Monoclinic LiV2P2O8 from first principles

The starting structure is Materials Project mp-753869.

VASP relaxed the atoms and the lattice in PBE+U, with PBE PAW potentials (Li_sv, O, P, V_pv), a 520 eV cutoff, Gaussian smearing of 0.05 eV, U = 3.25 eV on V d and 5×2×4 k-points along the computed cell's own vectors. r2SCAN was run once at that geometry, with no U, from the same starting spins. The spins are collinear and spin–orbit coupling is left out, so no moment has an orbital part. An atom's moment is the part within a sphere round it, so the atoms' moments needn't add up to the cell's. In a test, such moments on V to Ni lay typically 0.2 to 0.4 μB from measured ordered moments. In a test, a search of spin orders like the one below ended with antiparallel spins for three in four known antiferromagnets, and with parallel ones for seven in eight ferromagnets.

Computing times, on virtual CPUs of a shared server
Method | k-points | Work | Runs | Total CPU time
PBE+U (VASP) | 5×2×4 | 1 cell of 26 atoms, relaxed | 6 | 6.5 h
r2SCAN (VASP) | 5×2×4 | 1 cell of 26 atoms, fixed geometry | 1 | 61 min
A total includes any relaxation, mostly from another method's geometry, and further runs for band edges, spin states, other properties or references, whose cells and meshes can differ.

The PBE+U formation energy is against the pure elements, each relaxed by the same method but with no U on V. It includes the fitted corrections of Wang et al. (2021) that the Materials Project uses: −0.687 eV for each O and −1.700 eV for each V. In a test on known compounds, such values lay typically 0.05 eV per atom from measured enthalpies, and over 0.18 in one case of ten. It doesn't show whether the crystal is stable against other compounds.

The crystal is monoclinic, P21 (No. 4), with a = 4.838 Å, b = 10.338 Å, c = 5.935 Å, β = 90.8°. These and the sites are of the conventional cell, and the computed one has 26 atoms.

Element | Site | Position | Spin moment in PBE+U (μB) | Spin moment in r2SCAN (μB)
Li | 2a | 0.2529, 0.2461, 0.7754 | 0.00 | 0.00
O | 2a | 0.5152, 0.0784, 0.3020 | −0.01 | −0.01
O | 2a | 0.4959, 0.0917, 0.7035 | −0.01 | −0.01
O | 2a | 0.0331, 0.6397, 0.4873 | 0.00 | 0.01
O | 2a | 0.0620, 0.7087, 0.0084 | 0.00 | 0.00
O | 2a | 0.5675, 0.3010, 0.4993 | 0.00 | 0.01
O | 2a | 0.4913, 0.8534, 0.0158 | 0.00 | 0.00
O | 2a | 0.9464, 0.4251, 0.2034 | −0.02 | −0.03
O | 2a | 0.0338, 0.9209, 0.2088 | −0.03 | −0.03
P | 2a | 0.6534, 0.1582, 0.4985 | 0.01 | 0.01
P | 2a | 0.1774, 0.8459, 0.0023 | 0.01 | 0.01
V | 2a | 0.2688, 0.5261, 0.0012 | 2.67 | 2.50
V | 2a | 0.2213, 0.9767, 1/2 | 2.01 | 2.10

Net spin moment of the 26-atom cell: PBE+U gives 10.00 μB, r2SCAN gives 10.00 μB
Formation energy: PBE+U gives −2.667 eV/atom
Volume: PBE+U gives 11.42 Å³ per atom

In PBE+U the state given has parallel spins, and a gap at the computed k-points. Its spins started with sizes of 3 μB on V. The crystal was first relaxed from a start with parallel spins, and two other patterns of signs were then tried at that geometry. The first state is the one given. The nearest other had antiparallel spins that cancel, and lay within 1 meV per atom of V of it, above or below. So small a difference leaves the true order open. The relaxation kept the symmetry of the atoms and their starting spins. Any distortions of under 0.02 Å were then averaged out.